Crystal record: Sr2AgMg (P4/mmm)

Sr2AgMg was derived from Sr2AgZn (P4/mmm) by replacing Zn by Mg.

r2SCAN: meta-GGA DFT (our DFT code), gave the structure
PBEsol: plane-wave DFT (our DFT code), relaxed for itself

Computing times, on virtual CPUs of a shared AMD EPYC server
Method | k-points | One run
r2SCAN (our DFT code) | 10×10×5 | 37 s on 1 CPU
PBEsol (our DFT code) | 10×10×5 | 22 s on 1 CPU
MS2 (VASP) | 10×10×5 | not given
HSE06 (our DFT code) | 8×8×4 | 52 s on 4 CPUs
One run is the wall time to compute the 4-atom cell from scratch, at fixed geometry with those k-points, plus any analysis of its bands, orbitals and charges, which differs between methods.

The plasma energy is the unscreened one, from the bands' slopes on the Fermi surface, which was sampled on a fine grid of its own, and not on the k-mesh. It is not the plasmon's energy, which is shifted by transitions between bands. Among metals that have been measured, Drude fits to optical data mostly come within 10% of such values for simple and noble metals. They are up to about 40% lower for transition metals and their compounds, and lower still for strongly correlated ones. The mean over directions is a root mean square. The product ρλ of resistivity and mean free path follows from the Fermi surface alone, which was sampled on a fine grid of its own, and not on the k-mesh. It assumes one mean free path λ for all electrons, and gives neither ρ nor λ by itself. The smaller it is, the less resistivity a thin film's or wire's surfaces add. As a guide to real films it is rough: among metals that have been measured, fits to resistivity against thickness match it for some, and are larger for most, at times tenfold. The mean over directions is a harmonic one.

The crystal is tetragonal (P4/mmm). Its primitive cell in extended XYZ format, in Å:
4
Lattice="3.9386 0 0 0 3.9386 0 0 0 8.5356" pbc="T T T"
Mg 1.969 1.969 4.268
Sr 0 0 1.928
Sr 0 0 6.608
Ag 1.969 1.969 0

Property | r2SCAN | PBEsol
Formation energy (eV/atom) | −0.125 | −0.133
Volume per atom (Å³) | 33.10 | 31.63
Drude plasma energy (mean over directions), in eV | 4.60 | 4.55
Resistivity times mean free path, ρλ (mean over directions), in 10⁻¹⁶ Ω m² | 14.9 | 14.2

It has no band gap in r2SCAN. It has none in HSE06 either.

At 0 K, PBEsol finds an imaginary vibration in a supercell of 288 atoms, which may only come from too few k-points, though PBEsol in the program VASP finds no imaginary vibration at the zone centre.